Relaxed structures: InAl2N3

One point defect at a time was put into InAl2N3: N vacancy (site 4 of 4); Al vacancy (site 2 of 2); Al-on-In antisite (site 2 of 2). The perfect cell has 24 atoms. Its lattice was held, and the atoms relaxed.

InAl2N3 (R3), relaxed in r2SCAN+D4:
{"group": "R3", "cell": {"a": 5.608, "c": 15.76}, "sites": [["Al", "3a", 0, 0, 0.5007], ["Al", "9b", 0.0089, 0.6732, 0.3322], ["In", "3a", 0, 0, 0.1617], ["In", "3a", 0, 0, 0.8378], ["N", "3a", 0, 0, 0.0255], ["N", "3a", 0, 0, 0.3752], ["N", "3a", 0, 0, 0.7018], ["N", "9b", 0.0344, 0.6749, 0.2136]]}

A neutral N vacancy (site 4 of 4) in InAl2N3 (R3), 24-atom cell, spin-polarized, relaxed in r2SCAN:
23
Lattice="-2.8113 4.8693 0 2.8113 4.8693 0 0 -3.2462 -10.5343" pbc="T T T"
Al 0.866 -1.583 -10.488
Al -1.804 0.041 -10.488
Al 0.938 1.542 -10.488
N 0.826 1.482 -8.625
N -1.941 3.413 -8.625
N 1.114 4.844 -8.625
Al 0 0 -7.888
In 0 6.492 -7.937
In 0 3.246 -7.849
N 0 0 -5.93
N 0 6.492 -5.801
N 0 3.246 -5.691
Al 0.956 1.596 -5.265
Al -1.908 3.243 -5.265
Al 0.951 4.9 -5.265
N 1.087 1.583 -3.396
N -1.984 3.136 -3.396
N 0.896 5.019 -3.396
Al 0 6.492 -2.762
In 0 3.246 -2.686
In 0 0 -2.536
N 0 3.246 -0.548
N 0 0 -0.384

A neutral N vacancy (site 4 of 4) in InAl2N3 (R3), 24-atom cell, spin-polarized, relaxed in PBEsol (doubtful):
23
Lattice="-2.8108 4.8685 0 2.8108 4.8685 0 0 -3.2457 -10.5392" pbc="T T T"
Al 0.874 -1.584 -10.497
Al -1.809 0.035 -10.497
Al 0.935 1.549 -10.497
N 0.828 1.487 -8.633
N -1.937 3.408 -8.633
N 1.109 4.842 -8.633
Al 0 0 -7.889
In 0 6.491 -7.935
In 0 3.246 -7.843
N 0 0 -5.931
N 0 6.491 -5.802
N 0 3.246 -5.686
Al 0.955 1.595 -5.269
Al -1.907 3.244 -5.269
Al 0.952 4.898 -5.269
N 1.086 1.584 -3.392
N -1.982 3.137 -3.392
N 0.897 5.017 -3.392
Al 0 6.491 -2.753
In 0 3.246 -2.691
In 0 0 -2.545
N 0 3.246 -0.555
N 0 0 -0.397

A neutral N vacancy (site 4 of 4) in InAl2N3 (R3), 24-atom cell, spin-polarized, relaxed in r2SCAN+D4:
23
Lattice="-2.8039 4.8566 0 2.8039 4.8566 0 0 -3.2377 -10.5066" pbc="T T T"
Al 0.87 -1.578 -10.465
Al -1.802 0.035 -10.465
Al 0.931 1.543 -10.465
N 0.822 1.481 -8.605
N -1.932 3.404 -8.605
N 1.111 4.828 -8.605
Al 0 0 -7.869
In 0 6.475 -7.921
In 0 3.238 -7.822
N 0 0 -5.915
N 0 6.475 -5.79
N 0 3.238 -5.671
Al 0.955 1.59 -5.25
Al -1.904 3.234 -5.25
Al 0.949 4.889 -5.25
N 1.086 1.578 -3.385
N -1.981 3.127 -3.385
N 0.894 5.008 -3.385
In 0 3.238 -2.682
Al 0 6.475 -2.74
In 0 0 -2.528
N 0 3.238 -0.549
N 0 0 -0.382

A neutral Al vacancy (site 2 of 2) in InAl2N3 (R3), 24-atom cell, spin-polarized, relaxed in r2SCAN:
23
Lattice="-2.8113 4.8693 0 2.8113 4.8693 0 0 -3.2462 -10.5343" pbc="T T T"
Al 0.925 -1.581 -10.481
Al -1.831 -0.01 -10.481
Al 0.907 1.591 -10.481
N 0.84 1.467 -8.619
N -1.961 3.409 -8.619
N 1.121 4.863 -8.619
In 0 6.492 -7.954
Al 0 0 -7.898
In 0 3.246 -7.906
N 0 0 -5.967
N 0 3.246 -5.755
N 0 6.492 -5.824
Al 0.965 1.597 -5.322
Al -1.911 3.235 -5.322
Al 0.945 4.907 -5.322
N 0.967 1.578 -3.467
N -1.928 3.243 -3.467
N 0.961 4.918 -3.467
In 0 3.246 -2.655
In 0 0 -2.507
N 0 3.246 -0.533
N 0 0 -0.384
N 0 6.492 -0.307

A neutral Al vacancy (site 2 of 2) in InAl2N3 (R3), 24-atom cell, spin-polarized, relaxed in PBEsol:
23
Lattice="-2.8108 4.8685 0 2.8108 4.8685 0 0 -3.2457 -10.5392" pbc="T T T"
Al 0.92 -1.585 -10.496
Al -1.832 -0.005 -10.496
Al 0.912 1.589 -10.496
N 0.844 1.469 -8.625
N -1.961 3.403 -8.625
N 1.117 4.865 -8.625
Al 0 0 -7.897
In 0 3.246 -7.912
In 0 6.491 -7.948
N 0 0 -5.968
N 0 3.246 -5.762
N 0 6.491 -5.826
Al 0.961 1.596 -5.316
Al -1.909 3.238 -5.316
Al 0.947 4.903 -5.316
N 0.978 1.582 -3.459
N -1.93 3.23 -3.459
N 0.952 4.925 -3.459
In 0 3.246 -2.662
In 0 0 -2.526
N 0 3.246 -0.538
N 0 0 -0.399
N 0 6.491 -0.293

A neutral Al vacancy (site 2 of 2) in InAl2N3 (R3), 24-atom cell, spin-polarized, relaxed in r2SCAN+D4:
23
Lattice="-2.8039 4.8566 0 2.8039 4.8566 0 0 -3.2377 -10.5066" pbc="T T T"
Al 0.925 -1.576 -10.457
Al -1.828 -0.013 -10.457
Al 0.902 1.589 -10.457
N 0.836 1.465 -8.597
N -1.953 3.401 -8.597
N 1.118 4.848 -8.597
Al 0 0 -7.877
In 0 3.238 -7.881
In 0 6.475 -7.937
N 0 0 -5.95
N 0 6.475 -5.812
N 0 3.238 -5.734
Al 0.964 1.592 -5.307
Al -1.907 3.226 -5.307
Al 0.943 4.896 -5.307
N 0.973 1.572 -3.454
N -1.929 3.228 -3.454
N 0.956 4.913 -3.454
In 0 3.238 -2.649
In 0 0 -2.497
N 0 3.238 -0.533
N 0 0 -0.38
N 0 6.475 -0.316

A neutral Al-on-In antisite (site 2 of 2) in InAl2N3 (R3), 24-atom cell, relaxed in r2SCAN:
24
Lattice="-2.8113 4.8693 0 2.8113 4.8693 0 0 -3.2462 -10.5343" pbc="T T T"
Al 0.874 1.641 -10.459
Al -1.827 3.292 -10.459
Al 0.953 4.806 -10.459
N 0.721 1.636 -8.554
N -1.755 3.427 -8.554
N 1.034 4.676 -8.554
In 0 6.492 -7.983
Al 0 0 -7.895
Al 0 3.246 -7.858
N 0 0 -5.932
N 0 3.246 -5.904
N 0 6.492 -5.835
Al 0.953 1.614 -5.309
Al -1.89 3.238 -5.309
Al 0.937 4.887 -5.309
N 1.089 1.605 -3.406
N -1.966 3.123 -3.406
N 0.876 5.01 -3.406
Al 0 6.492 -2.693
In 0 0 -2.564
In 0 3.246 -2.644
N 0 6.492 -0.679
N 0 3.246 -0.474
N 0 0 -0.348

A neutral Al-on-In antisite (site 2 of 2) in InAl2N3 (R3), 24-atom cell, relaxed in PBEsol:
24
Lattice="-2.8108 4.8685 0 2.8108 4.8685 0 0 -3.2457 -10.5392" pbc="T T T"
Al 0.878 1.642 -10.468
Al -1.828 3.287 -10.468
Al 0.95 4.808 -10.468
N 0.728 1.636 -8.559
N -1.758 3.42 -8.559
N 1.03 4.681 -8.559
In 0 6.491 -7.979
Al 0 0 -7.899
Al 0 3.246 -7.861
N 0 0 -5.936
N 0 3.246 -5.907
N 0 6.491 -5.835
Al 0.949 1.614 -5.312
Al -1.888 3.239 -5.312
Al 0.939 4.884 -5.312
N 1.085 1.606 -3.405
N -1.963 3.126 -3.405
N 0.877 5.006 -3.405
Al 0 6.491 -2.687
In 0 0 -2.565
In 0 3.246 -2.641
N 0 6.491 -0.681
N 0 3.246 -0.475
N 0 0 -0.357

A neutral Al-on-In antisite (site 2 of 2) in InAl2N3 (R3), 24-atom cell, relaxed in r2SCAN+D4:
24
Lattice="-2.8039 4.8566 0 2.8039 4.8566 0 0 -3.2377 -10.5066" pbc="T T T"
Al 0.872 1.637 -10.432
Al -1.822 3.283 -10.432
Al 0.95 4.793 -10.432
N 0.719 1.632 -8.532
N -1.75 3.418 -8.532
N 1.031 4.663 -8.532
In 0 6.475 -7.963
Al 0 0 -7.874
Al 0 3.238 -7.836
N 0 0 -5.917
N 0 3.238 -5.888
N 0 6.475 -5.821
Al 0.95 1.609 -5.296
Al -1.885 3.229 -5.296
Al 0.935 4.874 -5.296
N 1.086 1.601 -3.397
N -1.961 3.116 -3.397
N 0.875 4.997 -3.397
Al 0 6.475 -2.686
In 0 0 -2.555
In 0 3.238 -2.638
N 0 6.475 -0.679
N 0 3.238 -0.473
N 0 0 -0.345
